Relaxed structures: CsScBr2Cl

One point defect at a time was put into strained CsScBr2Cl: Sc vacancy; Cs vacancy. The perfect cell has 30 atoms. Its lattice was held, and the atoms relaxed.

CsScBr2Cl (Cmmm), under +2.25% of biaxial strain in the (110) plane, relaxed in PBEsol (Quantum ESPRESSO):
{"group": "Cmmm", "cell": {"a": 7.447, "b": 7.752, "c": 5.165}, "sites": [["Br", "4e", 0.25, 0.25, 0], ["Cl", "2d", 0, 0, 0.5], ["Cs", "2c", 0, 0.5, 0.5], ["Sc", "2a", 0, 0, 0]]}

A neutral Sc vacancy in CsScBr2Cl (Cmmm), under +2.25% of biaxial strain in the (110) plane, 30-atom cell, relaxed in PBEsol (Quantum ESPRESSO):
{"group": "C2/m", "cell": {"a": 15.504, "b": 10.33, "c": 11.823, "beta": 109.14}, "sites": [["Br", "2a", 0, 0, 0], ["Br", "2b", 0, 0.5, 0], ["Br", "4i", 0.082, 0.5, 0.33], ["Br", "4i", 0.0902, 0, 0.3312], ["Br", "4i", 0.1671, 0.5, 0.6692], ["Br", "4i", 0.1754, 0, 0.6697], ["Br", "4i", 0.2484, 0.5, 0.9978], ["Cl", "4h", 0, 0.2666, 0.5], ["Cl", "8j", 0.1652, 0.2499, 0.1611], ["Cs", "4f", 0.25, 0.25, 0.5], ["Cs", "8j", 0.0796, 0.2401, 0.8175], ["Sc", "2d", 0, 0.5, 0.5], ["Sc", "4i", 0.1655, 0, 0.1668], ["Sc", "4i", 0.1671, 0.5, 0.1644]]}

A neutral Cs vacancy in CsScBr2Cl (Cmmm), under +2.25% of biaxial strain in the (110) plane, 30-atom cell, relaxed in PBEsol (Quantum ESPRESSO):
{"group": "C2/m", "cell": {"a": 15.504, "b": 10.33, "c": 11.823, "beta": 109.14}, "sites": [["Br", "4e", 0.25, 0.25, 0], ["Br", "4g", 0, 0.247, 0], ["Br", "8j", 0.0837, 0.2505, 0.3332], ["Br", "8j", 0.167, 0.251, 0.6668], ["Cl", "4i", 0.0837, 0, 0.8322], ["Cl", "4i", 0.0842, 0.5, 0.8395], ["Cl", "4i", 0.2455, 0, 0.5002], ["Cs", "2c", 0, 0, 0.5], ["Cs", "4i", 0.1658, 0.5, 0.1703], ["Cs", "4i", 0.1696, 0, 0.1711], ["Sc", "4f", 0.25, 0.25, 0.5], ["Sc", "8j", 0.0828, 0.2516, 0.8314]]}
